Crystal record: Na3Fe3TeO8 (C2/m)

The starting structure is that of Li3Ni3TeO8 (R-3m), with Ni replaced by Fe, and Li replaced by Na.

VASP relaxed the atoms and the lattice in PBE+U, with PBE PAW potentials (O, Na_pv, Fe_pv, Te), a 520 eV cutoff, Gaussian smearing of 0.05 eV, U = 5.3 eV on Fe d and 5×5×5 k-points along the computed cell's own vectors. r2SCAN was run once at that geometry, with no U, from the same starting spins. The spins are collinear and spin–orbit coupling is left out, so no moment has an orbital part. An atom's moment is the part within a sphere round it, so the atoms' moments needn't add up to the cell's. In a test, such moments on V to Ni lay typically 0.2 to 0.4 μB from measured ordered moments. In a test, a search of spin orders like the one below ended with antiparallel spins for three in four known antiferromagnets, and with parallel ones for seven in eight ferromagnets.

Computing times, on virtual CPUs of a shared Intel Xeon server
Method | k-points | Work | Runs | Total CPU time
PBE+U (VASP) | 5×5×5 | 1 cell of 15 atoms, relaxed | 11 | 9.4 h
r2SCAN (VASP) | 5×5×5 | 1 cell of 15 atoms, fixed geometry | 1 | 2.5 h
A total includes any relaxation, mostly from another method's geometry, and further runs for band edges, spin states, other properties or references, whose cells and meshes can differ.

The PBE+U formation energy is against the pure elements, each relaxed by the same method but with no U on Fe. It includes the fitted corrections of Wang et al. (2021) that the Materials Project uses: −0.687 eV for each O and −2.256 eV for each Fe. In a test on known compounds, such values lay typically 0.05 eV per atom from measured enthalpies, and over 0.18 in one case of ten. It doesn't show whether the crystal is stable against other compounds.

The crystal is monoclinic (C2/m). Its 15-atom cell in fractional coordinates:
a, b, c = 6.619, 6.6, 6.619 Å; α, β, γ = 57.06°, 56.1°, 57.06°
O 0.7178 0.7433 0.7195
O 0.2246 0.2103 0.7629
O 0.2105 0.77 0.2122
O 0.2798 0.2529 0.2815
O 0.7612 0.2103 0.2262
O 0.7731 0.7859 0.2381
O 0.7871 0.2261 0.7888
O 0.2364 0.7859 0.7748
Na 0.9988 0.9981 0.5005
Na 0.9988 0.4981 0.0005
Na 0.4988 0.9981 0.0005
Fe 0.4988 0.4981 0.0005
Fe 0.4988 0.9981 0.5005
Fe 0.9988 0.4981 0.5005
Te 0.9988 0.9981 0.0005

Spin moments in μB, in the same order of atoms:
PBE+U: 0.18 0.09 0.05 0.18 0.09 0.09 0.05 0.09 0.00 0.00 0.00 3.75 4.30 3.75 0.00
r2SCAN: 0.26 0.10 0.09 0.26 0.10 0.10 0.09 0.10 0.00 0.00 0.00 3.80 3.96 3.80 −0.04

Property | Method and value
Net spin moment of the 15-atom cell | PBE+U gives 13.00 μB, r2SCAN gives 13.00 μB
Formation energy | PBE+U gives −1.761 eV/atom
Volume | PBE+U gives 12.60 Å³ per atom

In PBE+U the state given has parallel spins, and a gap at the computed k-points. Its spins started with sizes of 5 μB on Fe. The crystal was first relaxed from a start with parallel spins, and one other pattern of signs was then tried at that geometry. The first state was taken further. The other had antiparallel spins that don't cancel, with a net moment of 4.26 μB for this cell, and lay 4 meV per atom of Fe above it. So small a difference leaves the true order open. While the symmetry was kept, the lowest of these states had partly filled d levels and no gap. So it was relaxed again with no symmetry, which lets the d orbitals fill otherwise. That lowered it by 31 meV per atom, and gave the structure and values here. The orders weren't compared again. Any distortions of under 0.02 Å were then averaged out. The crystal started in the space group R-3m and ended in C2/m. That change may belong to this one state at 0 K, and need not be seen in a sample.